Relaxed structures: TiRuO4

One point defect at a time was put into TiRuO4: O vacancy (next to 1 Ru and 2 Ti); Ti vacancy; Ru vacancy. The perfect cell has 24 atoms. Its lattice was held, and the atoms relaxed.

A neutral O vacancy (next to 1 Ru and 2 Ti) in TiRuO4 (P-421m), 24-atom cell, relaxed in r2SCAN (VASP):
23
Lattice="-4.6111 4.6111 0 -4.6111 -4.6111 0 4.6111 0 5.9122" pbc="T T T"
O -3.229 -3.688 0.717
Ru -4.555 -2.362 0.681
O -5.911 -1.005 0.705
Ru -4.623 2.318 0.715
O -1.35 -0.955 0.782
O -3.251 0.946 0.891
Ti -6.824 -0.092 1.95
O -3.631 -1.468 2.302
Ti -2.314 0.009 2.308
O -0.837 1.325 2.302
O -5.619 1.366 2.275
O -3.672 3.313 2.275
Ti -0.011 -2.294 3.624
O -1.353 -0.952 3.691
O -3.241 0.935 3.688
Ti -0.231 2.536 3.66
O -1.506 3.812 3.665
O -0.964 -3.241 5.147
O -3.66 -1.446 5.103
O 0.936 -1.341 5.147
O -0.86 1.354 5.103
Ru -2.285 -0.021 5.174
Ru 2.294 0.012 5.333

A neutral O vacancy (next to 1 Ru and 2 Ti) in TiRuO4 (P-421m), 24-atom cell, relaxed in PBEsol (Quantum ESPRESSO):
23
Lattice="-4.6356 4.6356 0 -4.6356 -4.6356 0 4.6356 0 5.7706" pbc="T T T"
O -3.26 -3.693 0.697
Ru -4.586 -2.367 0.65
O -5.935 -1.019 0.686
Ru -4.648 2.33 0.699
O -1.33 -0.988 0.784
O -3.293 0.975 0.874
Ti -6.869 -0.084 1.899
O -3.647 -1.473 2.221
Ti -2.324 0.006 2.202
O -0.845 1.329 2.221
O -5.646 1.362 2.212
O -3.68 3.328 2.212
Ti -0.007 -2.311 3.541
O -1.356 -0.961 3.616
O -3.258 0.94 3.617
Ti -0.23 2.548 3.572
O -1.502 3.819 3.604
O -0.993 -3.272 5.036
O -3.673 -1.434 4.982
O 0.955 -1.324 5.036
O -0.884 1.355 4.982
Ru -2.297 -0.021 5.058
Ru 2.307 0.01 5.226

A neutral Ti vacancy in TiRuO4 (P-421m), 24-atom cell, relaxed in r2SCAN (VASP):
23
Lattice="-4.6111 4.6111 0 -4.6111 -4.6111 0 4.6111 0 5.9122" pbc="T T T"
Ru -4.611 2.306 0.626
O -1.376 -0.929 0.676
O -3.235 0.929 0.676
O -3.239 -3.677 0.811
Ru -4.611 -2.306 0.823
O -5.983 -0.934 0.811
O -3.627 -1.322 1.975
O -0.984 1.322 1.975
O -5.514 1.403 2.186
O -3.708 3.208 2.186
Ti -2.306 0 2.297
Ti -6.917 0 2.383
Ti 0 -2.306 3.632
O -1.384 -0.922 3.682
O -3.227 0.922 3.682
O 1.412 0.894 3.745
O -1.412 3.717 3.745
O -0.907 -3.212 5.151
O 0.907 -1.399 5.151
Ru -2.306 0 5.24
Ru 2.306 0 5.17
O -3.599 -1.294 5.337
O -1.012 1.294 5.337

A neutral Ti vacancy in TiRuO4 (P-421m), 24-atom cell, relaxed in PBEsol (Quantum ESPRESSO):
23
Lattice="-4.6356 4.6356 0 -4.6356 -4.6356 0 4.6356 0 5.7706" pbc="T T T"
Ru -4.636 2.318 0.601
O -1.373 -0.945 0.672
O -3.263 0.945 0.672
O -3.27 -3.683 0.779
Ru -4.636 -2.318 0.807
O -6.001 -0.952 0.779
O -3.646 -1.328 1.957
O -0.99 1.328 1.957
O -5.547 1.407 2.123
O -3.725 3.229 2.123
Ti -2.318 0 2.242
Ti -6.953 0 2.308
Ti 0 -2.318 3.553
O -1.379 -0.938 3.609
O -3.256 0.938 3.609
O 1.418 0.9 3.648
O -1.418 3.736 3.648
O -0.924 -3.242 5.03
O 0.924 -1.394 5.03
Ru -2.318 0 5.109
Ru 2.318 0 5.052
O -3.619 -1.301 5.188
O -1.016 1.301 5.188

A neutral Ru vacancy in TiRuO4 (P-421m), 24-atom cell, relaxed in r2SCAN (VASP):
23
Lattice="-4.6111 4.6111 0 -4.6111 -4.6111 0 4.6111 0 5.9122" pbc="T T T"
O -3.194 -3.723 0.723
O -6.029 -0.888 0.723
O -1.379 -0.927 0.747
O -3.232 0.927 0.747
Ru -4.611 2.306 0.691
Ti -6.917 0 2.144
Ti -2.306 0 2.231
O -5.497 1.42 2.233
O -3.726 3.191 2.233
O -3.615 -1.31 2.337
O -0.996 1.31 2.337
Ti 0 2.306 3.426
O 1.38 0.925 3.665
O -1.38 3.686 3.665
Ti 0 -2.306 3.75
O -1.377 -0.929 3.8
O -3.234 0.929 3.8
O -1.041 -3.346 5.028
O 1.041 -1.265 5.028
Ru 2.306 0 5.169
O -3.658 -1.352 5.263
Ru -2.306 0 5.253
O -0.953 1.352 5.263

A neutral Ru vacancy in TiRuO4 (P-421m), 24-atom cell, relaxed in PBEsol (Quantum ESPRESSO):
23
Lattice="-4.6356 4.6356 0 -4.6356 -4.6356 0 4.6356 0 5.7706" pbc="T T T"
O -3.214 -3.74 0.712
O -6.057 -0.896 0.712
O -1.37 -0.948 0.718
O -3.266 0.948 0.718
Ru -4.636 2.318 0.68
Ti -6.953 0 2.085
Ti -2.318 0 2.144
O -5.526 1.428 2.176
O -3.745 3.208 2.176
O -3.631 -1.313 2.268
O -1.005 1.313 2.268
Ti 0 2.318 3.333
O 1.381 0.937 3.596
O -1.381 3.698 3.596
Ti 0 -2.318 3.726
O -1.382 -0.936 3.697
O -3.254 0.936 3.697
O -1.036 -3.354 4.929
O 1.036 -1.282 4.929
Ru 2.318 0 5.046
O -3.669 -1.352 5.131
Ru -2.318 0 5.106
O -0.966 1.352 5.131
